Relaxed structures: Sc3In2N5

One point defect at a time was put into Sc3In2N5: In-on-Sc antisite (site 2 of 2); Sc-on-In antisite. The perfect cell has 30 atoms. Its lattice was held, and the atoms relaxed.

A neutral In-on-Sc antisite (site 2 of 2) in Sc3In2N5 (Immm), 30-atom cell, relaxed in PBEsol:
{"group": "C2/m", "cell": {"a": 5.575, "b": 15.978, "c": 7.893, "beta": 90.16}, "sites": [["In", "2a", 0, 0, 0], ["In", "4g", 0, 0.1993, 0], ["In", "8j", 0.1649, 0.3012, 0.3341], ["N", "2c", 0, 0, 0.5], ["N", "4h", 0, 0.197, 0.5], ["N", "4h", 0, 0.4051, 0.5], ["N", "4i", 0.1542, 0.5, 0.8282], ["N", "8j", 0.1668, 0.3038, 0.8334], ["N", "8j", 0.1679, 0.0978, 0.8303], ["Sc", "4g", 0, 0.4008, 0], ["Sc", "4i", 0.1666, 0.5, 0.3343], ["Sc", "8j", 0.1674, 0.0992, 0.3334]]}

A neutral Sc-on-In antisite in Sc3In2N5 (Immm), 30-atom cell, relaxed in PBEsol:
30
Lattice="3.2254 4.5476 0 6.4508 -4.5476 0 -1.6127 -2.2738 -7.9889" pbc="T T T"
Sc 4.838 -2.274 -7.98
N 1.613 0 -7.985
N 0 -2.274 -6.474
Sc 3.225 -4.548 -6.41
Sc 6.449 -4.548 -6.405
N 3.276 -2.273 -6.438
N 6.4 -2.275 -6.438
Sc 3.227 0 -6.405
N 4.835 -4.487 -4.868
N 4.841 -0.06 -4.868
In 1.63 -2.295 -4.829
Sc 4.838 -2.274 -4.81
In 8.047 -2.253 -4.829
N 1.613 0 -4.836
In 6.452 -4.538 -3.172
N 3.258 -2.281 -3.155
N 6.418 -2.266 -3.155
In 3.224 -0.01 -3.172
In 6.451 0 -3.165
N 3.225 2.274 -3.161
Sc 4.838 -2.274 -1.581
Sc 8.058 -2.274 -1.583
Sc 4.844 2.274 -1.583
N 1.613 0 -1.512
N 4.836 0.01 -1.51
N 8.065 -0.01 -1.51
N 3.223 -2.261 -0.008
N 6.453 -2.287 -0.008
Sc 3.226 0.002 0
Sc 3.224 4.545 0
